Relaxed structures: HfNi2Al

In HfNi2Al, every Hf atom was replaced by V, Zr or Ta. Each began in the structure of HfNi2Al, and the atoms and the lattice relaxed within its symmetry.

HfNi2Al (Fm-3m), relaxed in optB88-vdW (VASP):
{"group": "Fm-3m", "cell": {"a": 6.077}, "sites": [["Al", "4b", 0, 0, 0.5], ["Hf", "4a", 0, 0, 0], ["Ni", "8c", 0.25, 0.25, 0.25]]}

HfNi2Al (Fm-3m), relaxed in vdW-DF3-opt1 (Quantum ESPRESSO):
{"group": "Fm-3m", "cell": {"a": 6.039}, "sites": [["Al", "4b", 0, 0, 0.5], ["Hf", "4a", 0, 0, 0], ["Ni", "8c", 0.25, 0.25, 0.25]]}

HfNi2Al (Fm-3m), relaxed in LAK (VASP):
{"group": "Fm-3m", "cell": {"a": 6.106}, "sites": [["Al", "4b", 0, 0, 0.5], ["Hf", "4a", 0, 0, 0], ["Ni", "8c", 0.25, 0.25, 0.25]]}

HfNi2Al (Fm-3m), relaxed in HISS (our DFT code):
{"group": "Fm-3m", "cell": {"a": 6.037}, "sites": [["Al", "4b", 0, 0, 0.5], ["Hf", "4a", 0, 0, 0], ["Ni", "8c", 0.25, 0.25, 0.25]]}

VNi2Al (Fm-3m), relaxed in optB88-vdW (VASP):
{"group": "Fm-3m", "cell": {"a": 5.789}, "sites": [["Al", "4b", 0, 0, 0.5], ["Ni", "8c", 0.25, 0.25, 0.25], ["V", "4a", 0, 0, 0]]}

VNi2Al (Fm-3m), relaxed in LAK (VASP):
{"group": "Fm-3m", "cell": {"a": 5.818}, "sites": [["Al", "4b", 0, 0, 0.5], ["Ni", "8c", 0.25, 0.25, 0.25], ["V", "4a", 0, 0, 0]]}

VNi2Al (Fm-3m), relaxed in HISS (our DFT code):
{"group": "Fm-3m", "cell": {"a": 5.72}, "sites": [["Al", "4b", 0, 0, 0.5], ["Ni", "8c", 0.25, 0.25, 0.25], ["V", "4a", 0, 0, 0]]}

ZrNi2Al (Fm-3m), relaxed in r2SCAN (our DFT code):
{"group": "Fm-3m", "cell": {"a": 6.084}, "sites": [["Al", "4b", 0, 0, 0.5], ["Ni", "8c", 0.25, 0.25, 0.25], ["Zr", "4a", 0, 0, 0]]}

ZrNi2Al (Fm-3m), relaxed in optB88-vdW (VASP):
{"group": "Fm-3m", "cell": {"a": 6.119}, "sites": [["Al", "4b", 0, 0, 0.5], ["Ni", "8c", 0.25, 0.25, 0.25], ["Zr", "4a", 0, 0, 0]]}

ZrNi2Al (Fm-3m), relaxed in LAK (VASP):
{"group": "Fm-3m", "cell": {"a": 6.159}, "sites": [["Al", "4b", 0, 0, 0.5], ["Ni", "8c", 0.25, 0.25, 0.25], ["Zr", "4a", 0, 0, 0]]}

ZrNi2Al (Fm-3m), relaxed in HSE06 (our DFT code):
{"group": "Fm-3m", "cell": {"a": 6.08}, "sites": [["Al", "4b", 0, 0, 0.5], ["Ni", "8c", 0.25, 0.25, 0.25], ["Zr", "4a", 0, 0, 0]]}

ZrNi2Al (Fm-3m), relaxed in HISS (our DFT code):
{"group": "Fm-3m", "cell": {"a": 6.066}, "sites": [["Al", "4b", 0, 0, 0.5], ["Ni", "8c", 0.25, 0.25, 0.25], ["Zr", "4a", 0, 0, 0]]}

TaNi2Al (Fm-3m), relaxed in optB88-vdW (VASP):
{"group": "Fm-3m", "cell": {"a": 5.977}, "sites": [["Al", "4b", 0, 0, 0.5], ["Ni", "8c", 0.25, 0.25, 0.25], ["Ta", "4a", 0, 0, 0]]}

TaNi2Al (Fm-3m), relaxed in vdW-DF3-opt1 (Quantum ESPRESSO):
{"group": "Fm-3m", "cell": {"a": 5.935}, "sites": [["Al", "4b", 0, 0, 0.5], ["Ni", "8c", 0.25, 0.25, 0.25], ["Ta", "4a", 0, 0, 0]]}

TaNi2Al (Fm-3m), relaxed in LAK (VASP):
{"group": "Fm-3m", "cell": {"a": 6.007}, "sites": [["Al", "4b", 0, 0, 0.5], ["Ni", "8c", 0.25, 0.25, 0.25], ["Ta", "4a", 0, 0, 0]]}

TaNi2Al (Fm-3m), relaxed in HISS (our DFT code):
{"group": "Fm-3m", "cell": {"a": 5.913}, "sites": [["Al", "4b", 0, 0, 0.5], ["Ni", "8c", 0.25, 0.25, 0.25], ["Ta", "4a", 0, 0, 0]]}

TaNi2Al (Fm-3m), held on the lattice of HfNi2Al, spin-polarized, relaxed in r2SCAN (our DFT code):
{"group": "Fm-3m", "cell": {"a": 6.042}, "sites": [["Al", "4b", 0, 0, 0.5], ["Ni", "8c", 0.25, 0.25, 0.25], ["Ta", "4a", 0, 0, 0]]}

TaNi2Al (Fm-3m), held on the lattice of HfNi2Al, spin-polarized, relaxed in PBEsol (our DFT code):
{"group": "Fm-3m", "cell": {"a": 6.023}, "sites": [["Al", "4b", 0, 0, 0.5], ["Ni", "8c", 0.25, 0.25, 0.25], ["Ta", "4a", 0, 0, 0]]}

TaNi2Al (Fm-3m), held on the lattice of HfNi2Al, spin-polarized, relaxed in optB88-vdW (VASP):
{"group": "Fm-3m", "cell": {"a": 6.077}, "sites": [["Al", "4b", 0, 0, 0.5], ["Ni", "8c", 0.25, 0.25, 0.25], ["Ta", "4a", 0, 0, 0]]}

TaNi2Al (Fm-3m), held on the lattice of HfNi2Al, spin-polarized, relaxed in LAK (VASP):
{"group": "Fm-3m", "cell": {"a": 6.106}, "sites": [["Al", "4b", 0, 0, 0.5], ["Ni", "8c", 0.25, 0.25, 0.25], ["Ta", "4a", 0, 0, 0]]}

TaNi2Al (Fm-3m), held on the lattice of HfNi2Al, spin-polarized, relaxed in HSE06 (our DFT code):
{"group": "Fm-3m", "cell": {"a": 6.054}, "sites": [["Al", "4b", 0, 0, 0.5], ["Ni", "8c", 0.25, 0.25, 0.25], ["Ta", "4a", 0, 0, 0]]}

TaNi2Al (Fm-3m), held on the lattice of HfNi2Al, spin-polarized, relaxed in HISS (our DFT code):
{"group": "Fm-3m", "cell": {"a": 6.037}, "sites": [["Al", "4b", 0, 0, 0.5], ["Ni", "8c", 0.25, 0.25, 0.25], ["Ta", "4a", 0, 0, 0]]}
